Relaxed structures: SiO2

In SiO2, one Si atom in 9 was replaced by Fe, Sn or Bi. All runs used one cell of 27 atoms, in which the atoms and the lattice relaxed.

Fe substituting for Si in SiO2 (P3221), 1 in 9, spin-polarized, relaxed in r2SCAN:
27
Lattice="2.4423 4.3262 5.47 4.9273 0.0296 -5.5131 -2.4092 4.3293 -5.4877" pbc="T T T"
Si -0.133 4.354 -7.258
O 3.849 5.706 -6.736
O 0.808 3.686 -6.123
Si 1.364 2.275 -5.565
Si 3.813 6.781 -5.521
O 2.766 2.513 -4.805
O 2.79 6.317 -4.363
O 5.204 1.703 -4.24
Si 1.332 6.464 -3.685
Si 3.752 2.037 -3.611
O 5.737 4.865 -3.173
O 0.867 5.008 -3.142
O 3.201 0.693 -2.914
O -0.881 2.901 -2.534
O 3.861 3.2 -2.486
O 1.385 7.546 -2.48
Fe -0.147 4.331 -1.852
Si 4.826 4.371 -1.929
O 3.952 5.601 -1.358
O 1.345 1.157 -1.088
O 5.745 3.847 -0.697
O 0.621 3.671 -0.408
Si 1.227 2.254 0.098
O 0.354 6.876 0.637
O 2.693 2.608 0.672
O 2.778 5.935 0.961
Si 1.376 6.205 1.698

Fe substituting for Si in SiO2 (P3221), 1 in 9, spin-polarized, relaxed in PBEsol:
27
Lattice="2.4552 4.3476 5.496 4.9591 0.0338 -5.5452 -2.4204 4.3564 -5.519" pbc="T T T"
Si -0.126 4.386 -7.296
O 3.904 5.727 -6.766
O 0.82 3.707 -6.162
Si 1.37 2.286 -5.605
Si 3.834 6.813 -5.553
O 2.763 2.535 -4.817
O 2.785 6.349 -4.408
O 5.218 1.708 -4.269
Si 1.33 6.511 -3.71
Si 3.767 2.06 -3.63
O 5.796 4.897 -3.193
O 0.867 5.055 -3.149
O 3.223 0.714 -2.915
O -0.826 2.923 -2.565
O 3.891 3.236 -2.511
O 1.4 7.604 -2.507
Fe -0.127 4.354 -1.862
Si 4.875 4.398 -1.949
O 4.003 5.64 -1.381
O 1.35 1.153 -1.083
O 5.789 3.858 -0.712
O 0.609 3.679 -0.414
Si 1.22 2.259 0.102
O 2.686 2.629 0.683
O 0.337 6.926 0.668
O 2.773 5.945 0.919
Si 1.39 6.241 1.699

Fe substituting for Si in SiO2 (P3221), 1 in 9, spin-polarized, relaxed in HSE06:
27
Lattice="2.4684 4.3828 5.5201 4.9806 0.0326 -5.566 -2.4317 4.3858 -5.5393" pbc="T T T"
Si -0.098 4.418 -7.314
O 3.924 5.703 -6.742
O 0.847 3.682 -6.227
Si 1.365 2.277 -5.625
Si 3.835 6.835 -5.586
O 5.272 6.984 -4.884
O 2.728 2.523 -4.798
O 2.75 6.426 -4.467
O 5.192 1.725 -4.311
Si 1.335 6.587 -3.711
Si 3.77 2.094 -3.639
O 5.831 4.999 -3.172
O 0.921 5.153 -3.084
O 3.251 0.782 -2.866
O -0.825 3.014 -2.653
O 3.938 3.303 -2.577
O 1.451 7.71 -2.552
Si 4.918 4.432 -1.966
Fe -0.097 4.384 -1.866
O 4.053 5.635 -1.332
O 1.396 1.114 -1.026
O 5.835 3.822 -0.779
O 0.633 3.64 -0.455
Si 1.218 2.244 0.117
O 2.648 2.623 0.753
O 2.737 6.017 0.891
Si 1.38 6.32 1.696

Sn substituting for Si in SiO2 (P3221), 1 in 9, relaxed in r2SCAN:
27
Lattice="2.4319 4.4666 5.4861 4.8967 -0.0009 -5.5002 -2.3993 4.4086 -5.455" pbc="T T T"
O 3.554 3.141 -8.315
Si -0.077 4.429 -7.176
O 3.334 5.686 -6.606
O 0.886 3.659 -6.127
Si 1.393 2.258 -5.506
Si 3.715 6.851 -5.549
O 2.848 2.473 -4.83
O 2.908 6.651 -4.17
O 5.286 1.768 -4.103
Si 3.786 2.088 -3.559
Si 1.415 6.702 -3.564
O 5.674 5.048 -3.13
O 1.049 5.245 -2.985
O 3.212 0.769 -2.84
O 3.813 3.326 -2.513
O 1.371 7.837 -2.414
Sn -0.307 4.45 -1.877
Si 4.783 4.472 -1.908
O 3.897 5.627 -1.206
O 1.416 1.099 -0.935
O 5.767 3.866 -0.77
O 0.679 3.619 -0.459
Si 1.314 2.288 0.155
O 0.395 6.72 0.303
O 2.782 2.67 0.707
O 2.809 6.227 1.146
Si 1.275 6.394 1.63

Sn substituting for Si in SiO2 (P3221), 1 in 9, relaxed in PBEsol:
27
Lattice="2.4444 4.4757 5.5029 4.9281 0.0041 -5.5239 -2.4092 4.4234 -5.4775" pbc="T T T"
O 3.578 3.171 -8.351
Si -0.069 4.445 -7.206
O 3.363 5.706 -6.657
O 0.899 3.68 -6.148
Si 3.74 6.869 -5.584
Si 1.401 2.27 -5.525
O 2.859 2.49 -4.843
O 2.92 6.662 -4.205
O 5.309 1.765 -4.129
Si 3.809 2.099 -3.574
Si 1.424 6.716 -3.585
O 5.718 5.071 -3.143
O 1.081 5.246 -2.999
O 3.235 0.774 -2.85
O 3.842 3.343 -2.526
O 1.387 7.856 -2.429
Sn -0.291 4.464 -1.89
Si 4.82 4.491 -1.919
O 3.924 5.646 -1.216
O 1.418 1.101 -0.945
O 5.809 3.882 -0.776
O 0.683 3.636 -0.453
Si 1.312 2.289 0.155
O 0.394 6.738 0.301
O 2.785 2.673 0.716
O 2.821 6.244 1.143
Si 1.282 6.419 1.633

Sn substituting for Si in SiO2 (P3221), 1 in 9, relaxed in HSE06:
27
Lattice="2.4688 4.4996 5.5383 4.9665 -0.0065 -5.546 -2.4488 4.4515 -5.5095" pbc="T T T"
Si -0.053 4.467 -7.223
O 3.43 5.679 -6.65
O 0.928 3.639 -6.239
Si 1.395 2.251 -5.563
Si 3.735 6.883 -5.616
O 2.807 2.486 -4.81
O 2.844 6.726 -4.288
O 5.273 1.775 -4.18
Si 3.807 2.126 -3.583
Si 1.395 6.794 -3.588
O 5.763 5.148 -3.129
O -1.287 3.226 -2.899
O 1.073 5.355 -2.945
O 3.261 0.837 -2.796
O 3.903 3.393 -2.58
O 1.43 7.948 -2.459
Sn -0.268 4.482 -1.89
Si 4.885 4.505 -1.936
O 4.014 5.633 -1.18
O 1.5 1.039 -0.85
O 5.872 3.832 -0.844
O 0.703 3.562 -0.53
Si 1.307 2.267 0.179
O 0.326 6.786 0.355
O 2.726 2.693 0.815
O 2.778 6.269 1.075
Si 1.276 6.479 1.631

Bi substituting for Si in SiO2 (P3221), 1 in 9, spin-polarized, relaxed in r2SCAN:
27
Lattice="2.5966 4.7374 5.4526 4.9374 0.0825 -5.4045 -2.3383 4.4641 -5.3534" pbc="T T T"
O 3.588 2.877 -7.907
Si 0.087 4.611 -7.033
O 3.553 5.761 -6.272
O 0.907 3.611 -6.064
Si 3.927 7.093 -5.435
O 2.818 2.466 -4.698
O 3.07 7.082 -4.073
O 5.358 2.033 -4.026
Si 3.844 2.26 -3.47
Si 1.617 7.199 -3.385
O 5.735 5.235 -3.202
O 3.46 0.933 -2.643
O 3.83 3.571 -2.511
O 1.622 8.533 -2.476
O 1.415 5.909 -2.431
Bi -0.21 4.582 -2.138
Si 4.893 4.658 -1.939
O 4.124 5.818 -1.125
O 5.945 3.952 -0.943
O 1.593 1.21 -0.809
O 0.797 3.756 -0.563
Si 3.997 6.947 0.017
Si 1.395 2.475 0.168
O 0.552 7.072 0.382
O 2.817 2.85 0.835
O 2.944 6.471 1.164
Si 1.402 6.549 1.654

Bi substituting for Si in SiO2 (P3221), 1 in 9, spin-polarized, relaxed in PBEsol:
27
Lattice="2.5544 4.7026 5.5058 4.9553 0.0562 -5.4817 -2.3428 4.4535 -5.4047" pbc="T T T"
O 3.651 2.858 -8.057
Si 0.065 4.57 -7.088
O 3.461 5.76 -6.296
O 0.929 3.616 -6.097
Si 3.904 7.101 -5.489
O 2.851 2.428 -4.775
O 5.376 1.941 -4.066
O 3.071 7.148 -4.105
Si 3.85 2.202 -3.518
Si 1.596 7.131 -3.434
O 5.713 5.182 -3.279
O 3.425 0.875 -2.698
O 1.452 5.721 -2.637
O 3.84 3.508 -2.543
O 1.542 8.397 -2.418
Bi -0.276 4.599 -2.079
Si 4.887 4.63 -1.989
O 4.092 5.797 -1.194
O 5.959 3.973 -0.966
O 1.572 1.205 -0.831
O 0.731 3.748 -0.503
Si 3.975 6.891 -0.004
Si 1.369 2.449 0.184
O 0.534 7.045 0.355
O 2.799 2.854 0.835
O 2.924 6.375 1.133
Si 1.385 6.516 1.639
